Relaxed structures: C12H24N2S2

Hydrostatic pressure was applied to C12H24N2S2. The atoms and the lattice relaxed at each pressure.

C12H24N2S2 (P-1), relaxed in r2SCAN+D3(BJ):
{"group": "P-1", "cell": {"a": 4.576, "b": 6.039, "c": 13.907, "alpha": 93.31, "beta": 99.33, "gamma": 111.57}, "sites": [["C", "2i", 0.0855, 0.9444, 0.3398], ["C", "2i", 0.1975, 0.216, 0.161], ["C", "2i", 0.308, 0.2076, 0.3464], ["C", "2i", 0.422, 0.7242, 0.5637], ["C", "2i", 0.4245, 0.4919, 0.0452], ["C", "2i", 0.4498, 0.2607, 0.2541], ["H", "2i", 0.0005, 0.9071, 0.4084], ["H", "2i", 0.0375, 0.0274, 0.1448], ["H", "2i", 0.0547, 0.3237, 0.169], ["H", "2i", 0.1245, 0.1069, 0.7194], ["H", "2i", 0.1697, 0.32, 0.3542], ["H", "2i", 0.2129, 0.8273, 0.3264], ["H", "2i", 0.2586, 0.5372, 0.5582], ["H", "2i", 0.283, 0.8364, 0.5681], ["H", "2i", 0.3832, 0.5519, 0.7366], ["H", "2i", 0.3967, 0.1551, 0.0378], ["H", "2i", 0.4126, 0.851, 0.7554], ["H", "2i", 0.4853, 0.2505, 0.504], ["N", "2i", 0.343, 0.2797, 0.0764], ["S", "2i", 0.3678, 0.7247, 0.098]]}

C12H24N2S2 (P-1), relaxed in rVV10:
{"group": "P-1", "cell": {"a": 4.552, "b": 6.035, "c": 13.998, "alpha": 79.51, "beta": 80.65, "gamma": 68.41}, "sites": [["C", "2i", 0.0341, 0.7841, 0.1617], ["C", "2i", 0.0406, 0.2054, 0.6529], ["C", "2i", 0.1414, 0.7238, 0.4375], ["C", "2i", 0.1956, 0.7398, 0.255], ["C", "2i", 0.2581, 0.9398, 0.6601], ["C", "2i", 0.3796, 0.5078, 0.0453], ["H", "2i", 0.0215, 0.2514, 0.4949], ["H", "2i", 0.1134, 0.0261, 0.8549], ["H", "2i", 0.1155, 0.822, 0.6728], ["H", "2i", 0.1173, 0.3255, 0.8301], ["H", "2i", 0.1897, 0.3177, 0.6452], ["H", "2i", 0.2874, 0.8358, 0.434], ["H", "2i", 0.3, 0.5349, 0.4433], ["H", "2i", 0.3449, 0.8522, 0.2451], ["H", "2i", 0.3549, 0.5508, 0.2651], ["H", "2i", 0.3567, 0.849, 0.0384], ["H", "2i", 0.4096, 0.8869, 0.72], ["H", "2i", 0.4151, 0.9023, 0.5919], ["N", "2i", 0.2658, 0.7213, 0.0768], ["S", "2i", 0.2696, 0.2724, 0.099]]}

C12H24N2S2 (P-1), relaxed in r2SCAN+rVV10:
{"group": "P-1", "cell": {"a": 4.567, "b": 6.02, "c": 13.884, "alpha": 79.71, "beta": 80.63, "gamma": 68.55}, "sites": [["C", "2i", 0.0351, 0.7854, 0.1604], ["C", "2i", 0.0379, 0.2092, 0.6536], ["C", "2i", 0.144, 0.7225, 0.4364], ["C", "2i", 0.1954, 0.7384, 0.2539], ["C", "2i", 0.2542, 0.9455, 0.6603], ["C", "2i", 0.3785, 0.5086, 0.045], ["H", "2i", 0.0157, 0.2529, 0.4955], ["H", "2i", 0.1076, 0.0249, 0.8558], ["H", "2i", 0.1129, 0.8277, 0.6741], ["H", "2i", 0.1175, 0.3219, 0.832], ["H", "2i", 0.1842, 0.3227, 0.6458], ["H", "2i", 0.2871, 0.836, 0.4319], ["H", "2i", 0.3029, 0.5351, 0.4419], ["H", "2i", 0.3437, 0.8501, 0.2448], ["H", "2i", 0.3528, 0.55, 0.2629], ["H", "2i", 0.3583, 0.8468, 0.0373], ["H", "2i", 0.4063, 0.908, 0.5913], ["H", "2i", 0.4071, 0.8942, 0.7194], ["N", "2i", 0.2654, 0.7217, 0.0758], ["S", "2i", 0.2678, 0.2753, 0.098]]}

C12H24N2S2 (P-1), relaxed in HSE06+D3(BJ):
{"group": "P-1", "cell": {"a": 4.624, "b": 6.073, "c": 13.96, "alpha": 93.1, "beta": 99.19, "gamma": 111.94}, "sites": [["C", "2i", 0.0875, 0.946, 0.3386], ["C", "2i", 0.2015, 0.2186, 0.1606], ["C", "2i", 0.3094, 0.2072, 0.3447], ["C", "2i", 0.4242, 0.7243, 0.5662], ["C", "2i", 0.4261, 0.4922, 0.0453], ["C", "2i", 0.4494, 0.2613, 0.2529], ["H", "2i", 0.0021, 0.9093, 0.4069], ["H", "2i", 0.0399, 0.0313, 0.1445], ["H", "2i", 0.0621, 0.3266, 0.1688], ["H", "2i", 0.1201, 0.1052, 0.7202], ["H", "2i", 0.1731, 0.3187, 0.3526], ["H", "2i", 0.2118, 0.8286, 0.3258], ["H", "2i", 0.2623, 0.5377, 0.5608], ["H", "2i", 0.2859, 0.8349, 0.5701], ["H", "2i", 0.384, 0.5521, 0.7377], ["H", "2i", 0.3971, 0.1588, 0.0378], ["H", "2i", 0.4148, 0.8493, 0.7569], ["H", "2i", 0.4832, 0.25, 0.5013], ["N", "2i", 0.3454, 0.2822, 0.0766], ["S", "2i", 0.374, 0.7247, 0.0972]]}

C12H24N2S2 (P-1), at 1.5 GPa, relaxed in r2SCAN+D3(BJ):
{"group": "P-1", "cell": {"a": 4.366, "b": 5.883, "c": 13.573, "alpha": 78.66, "beta": 80.78, "gamma": 69.02}, "sites": [["C", "2i", 0.0215, 0.7818, 0.1632], ["C", "2i", 0.0551, 0.2058, 0.648], ["C", "2i", 0.1334, 0.7258, 0.4445], ["C", "2i", 0.1884, 0.7359, 0.2589], ["C", "2i", 0.2721, 0.9351, 0.6591], ["C", "2i", 0.3749, 0.5069, 0.0459], ["H", "2i", 0.0319, 0.2496, 0.4862], ["H", "2i", 0.1192, 0.8175, 0.6745], ["H", "2i", 0.131, 0.0258, 0.8542], ["H", "2i", 0.1331, 0.3322, 0.8285], ["H", "2i", 0.2116, 0.3199, 0.6385], ["H", "2i", 0.2834, 0.8421, 0.4389], ["H", "2i", 0.2968, 0.5348, 0.4517], ["H", "2i", 0.3456, 0.8493, 0.248], ["H", "2i", 0.3486, 0.5435, 0.2709], ["H", "2i", 0.3569, 0.8526, 0.0382], ["H", "2i", 0.4291, 0.8828, 0.7204], ["H", "2i", 0.4315, 0.8927, 0.5897], ["N", "2i", 0.2605, 0.7223, 0.0773], ["S", "2i", 0.2556, 0.2681, 0.1004]]}

C12H24N2S2 (P-1), at 1.5 GPa, relaxed in rVV10:
{"group": "P-1", "cell": {"a": 4.362, "b": 5.905, "c": 13.659, "alpha": 94.79, "beta": 99.08, "gamma": 111.19}, "sites": [["C", "2i", 0.0649, 0.9293, 0.3413], ["C", "2i", 0.1836, 0.2167, 0.1641], ["C", "2i", 0.2945, 0.2017, 0.3528], ["C", "2i", 0.4211, 0.4928, 0.046], ["C", "2i", 0.424, 0.7276, 0.5543], ["C", "2i", 0.4473, 0.2626, 0.2598], ["H", "2i", 0.0114, 0.0233, 0.1464], ["H", "2i", 0.0279, 0.114, 0.5895], ["H", "2i", 0.0361, 0.3308, 0.1725], ["H", "2i", 0.1446, 0.3147, 0.3622], ["H", "2i", 0.1547, 0.1239, 0.7203], ["H", "2i", 0.2037, 0.8117, 0.3258], ["H", "2i", 0.253, 0.5351, 0.547], ["H", "2i", 0.2763, 0.8427, 0.5592], ["H", "2i", 0.3793, 0.5436, 0.7275], ["H", "2i", 0.3942, 0.1443, 0.0387], ["H", "2i", 0.404, 0.8498, 0.7515], ["H", "2i", 0.4772, 0.2476, 0.5148], ["N", "2i", 0.3375, 0.2763, 0.0777], ["S", "2i", 0.3554, 0.7323, 0.1014]]}

C12H24N2S2 (P-1), at 1.5 GPa, relaxed in r2SCAN+rVV10:
{"group": "P-1", "cell": {"a": 4.358, "b": 5.875, "c": 13.558, "alpha": 78.65, "beta": 80.84, "gamma": 69.12}, "sites": [["C", "2i", 0.0203, 0.7821, 0.1631], ["C", "2i", 0.0558, 0.2062, 0.6478], ["C", "2i", 0.1333, 0.7256, 0.4448], ["C", "2i", 0.1879, 0.7358, 0.259], ["C", "2i", 0.2728, 0.9352, 0.659], ["C", "2i", 0.3743, 0.5071, 0.0458], ["H", "2i", 0.032, 0.2499, 0.4857], ["H", "2i", 0.1192, 0.8173, 0.6747], ["H", "2i", 0.1323, 0.0251, 0.8544], ["H", "2i", 0.135, 0.3323, 0.8287], ["H", "2i", 0.2127, 0.3209, 0.6383], ["H", "2i", 0.2836, 0.8426, 0.439], ["H", "2i", 0.2972, 0.5344, 0.4521], ["H", "2i", 0.3457, 0.8495, 0.2481], ["H", "2i", 0.3485, 0.5429, 0.2709], ["H", "2i", 0.3565, 0.8536, 0.038], ["H", "2i", 0.4307, 0.8828, 0.7205], ["H", "2i", 0.4322, 0.8926, 0.5895], ["N", "2i", 0.2597, 0.7229, 0.0771], ["S", "2i", 0.2535, 0.2681, 0.1003]]}

C12H24N2S2 (P-1), at 1.5 GPa, relaxed in HSE06+D3(BJ):
{"group": "P-1", "cell": {"a": 4.384, "b": 5.888, "c": 13.611, "alpha": 94.53, "beta": 99.11, "gamma": 111.36}, "sites": [["C", "2i", 0.0692, 0.9343, 0.34], ["C", "2i", 0.1878, 0.2193, 0.1631], ["C", "2i", 0.298, 0.2045, 0.3507], ["C", "2i", 0.4217, 0.4932, 0.0459], ["C", "2i", 0.4232, 0.7268, 0.5574], ["C", "2i", 0.4475, 0.2641, 0.258], ["H", "2i", 0.0161, 0.027, 0.1457], ["H", "2i", 0.0212, 0.1082, 0.5908], ["H", "2i", 0.0429, 0.3333, 0.1714], ["H", "2i", 0.1487, 0.1177, 0.7209], ["H", "2i", 0.1521, 0.3181, 0.3605], ["H", "2i", 0.2039, 0.8161, 0.3243], ["H", "2i", 0.2523, 0.5355, 0.5503], ["H", "2i", 0.2794, 0.8425, 0.5628], ["H", "2i", 0.38, 0.5432, 0.7298], ["H", "2i", 0.3967, 0.1497, 0.0384], ["H", "2i", 0.4067, 0.8483, 0.7532], ["H", "2i", 0.4803, 0.2481, 0.5116], ["N", "2i", 0.3401, 0.2793, 0.0775], ["S", "2i", 0.3596, 0.7323, 0.0997]]}

C12H24N2S2 (P-1), at 3 GPa, relaxed in r2SCAN+D3(BJ):
{"group": "P-1", "cell": {"a": 4.235, "b": 5.788, "c": 13.371, "alpha": 78.06, "beta": 81.06, "gamma": 69.65}, "sites": [["C", "2i", 0.0128, 0.7788, 0.1645], ["C", "2i", 0.0657, 0.2031, 0.6451], ["C", "2i", 0.127, 0.7286, 0.4492], ["C", "2i", 0.1841, 0.7349, 0.2616], ["C", "2i", 0.2813, 0.928, 0.6593], ["C", "2i", 0.3724, 0.5058, 0.0463], ["H", "2i", 0.0415, 0.2489, 0.4807], ["H", "2i", 0.1196, 0.8105, 0.6758], ["H", "2i", 0.1429, 0.3407, 0.8268], ["H", "2i", 0.1465, 0.0274, 0.8538], ["H", "2i", 0.2298, 0.318, 0.6348], ["H", "2i", 0.2804, 0.8482, 0.4432], ["H", "2i", 0.2942, 0.5359, 0.457], ["H", "2i", 0.3459, 0.5399, 0.2758], ["H", "2i", 0.3475, 0.8501, 0.2495], ["H", "2i", 0.3565, 0.8571, 0.0385], ["H", "2i", 0.4416, 0.8751, 0.7222], ["H", "2i", 0.445, 0.8822, 0.5898], ["N", "2i", 0.2578, 0.7228, 0.0779], ["S", "2i", 0.2461, 0.2634, 0.1018]]}

C12H24N2S2 (P-1), at 3 GPa, relaxed in rVV10:
{"group": "P-1", "cell": {"a": 4.242, "b": 5.821, "c": 13.477, "alpha": 77.98, "beta": 81.01, "gamma": 69.28}, "sites": [["C", "2i", 0.0121, 0.7815, 0.1652], ["C", "2i", 0.0674, 0.1992, 0.6447], ["C", "2i", 0.1251, 0.7298, 0.4498], ["C", "2i", 0.1844, 0.7373, 0.2622], ["C", "2i", 0.2856, 0.9228, 0.6589], ["C", "2i", 0.3726, 0.5067, 0.0463], ["H", "2i", 0.0458, 0.2477, 0.4802], ["H", "2i", 0.1238, 0.805, 0.6751], ["H", "2i", 0.145, 0.3373, 0.8259], ["H", "2i", 0.1488, 0.0237, 0.8534], ["H", "2i", 0.2329, 0.3132, 0.6347], ["H", "2i", 0.2803, 0.8481, 0.4449], ["H", "2i", 0.293, 0.5358, 0.4575], ["H", "2i", 0.3478, 0.5413, 0.2767], ["H", "2i", 0.3488, 0.852, 0.2499], ["H", "2i", 0.356, 0.8597, 0.0389], ["H", "2i", 0.4467, 0.869, 0.7219], ["H", "2i", 0.4518, 0.8768, 0.5896], ["N", "2i", 0.2577, 0.7245, 0.0782], ["S", "2i", 0.2455, 0.2643, 0.1028]]}

C12H24N2S2 (P-1), at 3 GPa, relaxed in r2SCAN+rVV10:
{"group": "P-1", "cell": {"a": 4.232, "b": 5.786, "c": 13.356, "alpha": 78.01, "beta": 81.13, "gamma": 69.8}, "sites": [["C", "2i", 0.0114, 0.7782, 0.1643], ["C", "2i", 0.0668, 0.2036, 0.645], ["C", "2i", 0.1265, 0.7287, 0.4494], ["C", "2i", 0.1828, 0.7343, 0.2617], ["C", "2i", 0.2816, 0.9284, 0.6595], ["C", "2i", 0.3722, 0.5057, 0.0462], ["H", "2i", 0.0416, 0.2489, 0.4802], ["H", "2i", 0.119, 0.8108, 0.6765], ["H", "2i", 0.1445, 0.3418, 0.8271], ["H", "2i", 0.148, 0.028, 0.8541], ["H", "2i", 0.2313, 0.3189, 0.6345], ["H", "2i", 0.2799, 0.8491, 0.4431], ["H", "2i", 0.2941, 0.536, 0.4573], ["H", "2i", 0.3444, 0.5391, 0.276], ["H", "2i", 0.347, 0.8495, 0.2495], ["H", "2i", 0.3563, 0.8573, 0.0385], ["H", "2i", 0.4426, 0.8757, 0.7224], ["H", "2i", 0.4445, 0.882, 0.5898], ["N", "2i", 0.2571, 0.7226, 0.0777], ["S", "2i", 0.2446, 0.263, 0.1015]]}

C12H24N2S2 (P-1), at 4.5 GPa, relaxed in r2SCAN+D3(BJ):
{"group": "P-1", "cell": {"a": 4.096, "b": 5.723, "c": 13.204, "alpha": 102.01, "beta": 90.28, "gamma": 108.77}, "sites": [["C", "2i", 0.0136, 0.0749, 0.8315], ["C", "2i", 0.071, 0.157, 0.357], ["C", "2i", 0.1195, 0.8111, 0.5459], ["C", "2i", 0.1864, 0.0061, 0.7337], ["C", "2i", 0.2743, 0.4142, 0.3361], ["C", "2i", 0.3736, 0.4541, 0.9529], ["H", "2i", 0.0565, 0.2818, 0.5233], ["H", "2i", 0.0978, 0.5124, 0.3202], ["H", "2i", 0.134, 0.8032, 0.1793], ["H", "2i", 0.1601, 0.0935, 0.1473], ["H", "2i", 0.2489, 0.0562, 0.3686], ["H", "2i", 0.2813, 0.6962, 0.5519], ["H", "2i", 0.2838, 0.9933, 0.5346], ["H", "2i", 0.3474, 0.1803, 0.7133], ["H", "2i", 0.3573, 0.9043, 0.7497], ["H", "2i", 0.3633, 0.1064, 0.9572], ["H", "2i", 0.4298, 0.4009, 0.2699], ["H", "2i", 0.4477, 0.533, 0.4034], ["N", "2i", 0.2646, 0.2082, 0.9181], ["S", "2i", 0.2419, 0.6505, 0.8997]]}

C12H24N2S2 (P-1), at 4.5 GPa, relaxed in rVV10:
{"group": "P-1", "cell": {"a": 4.105, "b": 5.761, "c": 13.244, "alpha": 101.69, "beta": 90.21, "gamma": 108.84}, "sites": [["C", "2i", 0.0128, 0.077, 0.8302], ["C", "2i", 0.0734, 0.1606, 0.3578], ["C", "2i", 0.1162, 0.8076, 0.5443], ["C", "2i", 0.1853, 0.0052, 0.7324], ["C", "2i", 0.2766, 0.4173, 0.3355], ["C", "2i", 0.3743, 0.4549, 0.9528], ["H", "2i", 0.0621, 0.285, 0.5247], ["H", "2i", 0.0992, 0.5152, 0.3191], ["H", "2i", 0.1328, 0.7998, 0.1812], ["H", "2i", 0.1646, 0.0901, 0.1478], ["H", "2i", 0.2537, 0.0614, 0.3699], ["H", "2i", 0.2793, 0.6928, 0.5498], ["H", "2i", 0.2809, 0.9897, 0.5323], ["H", "2i", 0.3471, 0.1779, 0.7104], ["H", "2i", 0.3574, 0.9045, 0.7494], ["H", "2i", 0.3618, 0.1049, 0.9562], ["H", "2i", 0.4324, 0.4033, 0.2689], ["H", "2i", 0.4518, 0.5369, 0.4024], ["N", "2i", 0.2649, 0.209, 0.9172], ["S", "2i", 0.2419, 0.6524, 0.8993]]}

C12H24N2S2 (P-1), at 4.5 GPa, relaxed in r2SCAN+rVV10:
{"group": "P-1", "cell": {"a": 4.093, "b": 5.721, "c": 13.198, "alpha": 102.03, "beta": 90.27, "gamma": 108.64}, "sites": [["C", "2i", 0.0124, 0.0748, 0.8318], ["C", "2i", 0.0718, 0.1566, 0.357], ["C", "2i", 0.1193, 0.8111, 0.5458], ["C", "2i", 0.1854, 0.0065, 0.7338], ["C", "2i", 0.2744, 0.4139, 0.336], ["C", "2i", 0.3733, 0.4539, 0.953], ["H", "2i", 0.0564, 0.2816, 0.5236], ["H", "2i", 0.097, 0.512, 0.3198], ["H", "2i", 0.1363, 0.803, 0.1787], ["H", "2i", 0.1609, 0.0938, 0.1468], ["H", "2i", 0.2502, 0.0556, 0.3687], ["H", "2i", 0.2811, 0.6955, 0.5519], ["H", "2i", 0.2843, 0.9934, 0.5347], ["H", "2i", 0.3459, 0.1812, 0.7135], ["H", "2i", 0.3575, 0.9047, 0.7496], ["H", "2i", 0.3629, 0.1058, 0.9575], ["H", "2i", 0.4306, 0.4007, 0.2696], ["H", "2i", 0.4475, 0.5334, 0.4034], ["N", "2i", 0.2638, 0.208, 0.9184], ["S", "2i", 0.2403, 0.6503, 0.8997]]}

C12H24N2S2 (P-1), at 4.5 GPa, relaxed in HSE06+D3(BJ):
{"group": "P-1", "cell": {"a": 4.101, "b": 5.721, "c": 13.202, "alpha": 101.86, "beta": 90.26, "gamma": 109.22}, "sites": [["C", "2i", 0.0172, 0.0756, 0.8312], ["C", "2i", 0.0691, 0.1575, 0.3564], ["C", "2i", 0.12, 0.8116, 0.5466], ["C", "2i", 0.1884, 0.0058, 0.734], ["C", "2i", 0.2742, 0.4148, 0.3356], ["C", "2i", 0.374, 0.454, 0.9528], ["H", "2i", 0.0571, 0.2829, 0.5223], ["H", "2i", 0.0999, 0.5135, 0.3194], ["H", "2i", 0.1283, 0.8021, 0.1799], ["H", "2i", 0.1594, 0.0926, 0.1473], ["H", "2i", 0.2461, 0.0572, 0.3682], ["H", "2i", 0.2826, 0.6981, 0.5525], ["H", "2i", 0.2838, 0.9945, 0.5347], ["H", "2i", 0.3518, 0.1797, 0.7132], ["H", "2i", 0.3574, 0.9038, 0.7504], ["H", "2i", 0.3654, 0.1079, 0.9569], ["H", "2i", 0.4297, 0.4016, 0.2694], ["H", "2i", 0.4482, 0.5339, 0.4027], ["N", "2i", 0.2666, 0.2092, 0.9177], ["S", "2i", 0.2441, 0.6513, 0.9002]]}
